Orthorhombic Co3Cu4Al5 from first principles

This crystal was built from Ir3Cu4Al5 (Cmm2; itself made from Al2Cu by substitution) by replacing Ir by Co.

Structure relaxed by PBEsol in the program VASP. Relaxed separately: the machine-learned potential PET-OMat-S.

Computing times, on virtual CPUs of a shared server
Method | k-points | One run
PBEsol (VASP) | 8×8×4 | 4 min on 12 CPUs
PET-OMat-S | n/a | under 1 s on 1 CPU
One run is the wall time to compute the 12-atom cell from scratch, at fixed geometry with those k-points, plus any analysis of its bands, orbitals and charges, which differs between methods.

A machine-learned potential finds that this structure, once disturbed, distorts and gains at least 176 meV per atom. The density of states is a broadened average over interpolated bands, and can be 20% or more from the value at the Fermi level itself. Bulk Co3Cu4Al5 was computed with parallel spins. At its relaxed geometry under PBEsol, one antiparallel start ends about 110 meV per magnetic atom higher, and no other order was tried.

The crystal is orthorhombic (Cmm2). Its primitive cell in fractional coordinates:
a, b, c = 4.717, 4.717, 8.11 Å; α, β, γ = 90°, 90°, 121.78°
Al 0.6616 0.3384 0.7633
Al 0 0 0.5926
Al 0.3384 0.6616 0.7633
Al 0.5 0.5 0.0712
Al 0.5 0.5 0.3863
Cu 0.5 0 0.0152
Cu 0 0.5 0.0152
Cu 0 0.5 0.4984
Cu 0.5 0 0.4984
Co 0 0 0.8847
Co 0.1322 0.8678 0.2558
Co 0.8678 0.1322 0.2558

Formation energy (eV/atom): PBEsol gives −0.020, PET-OMat-S gives −0.025
Spin moment per atom (μB): PBEsol gives 0.18
Volume per atom (Å³): PBEsol gives 12.78, PET-OMat-S gives 13.21
Density of states within 0.4 eV of E_F (states/eV per atom): PBEsol gives 0.55

It has no band gap in PBEsol, and the states at the Fermi level are mainly Co d.

At 0 K, PET-OMat-S finds it unstable, with imaginary vibration at the zone centre (down to 44i cm⁻¹).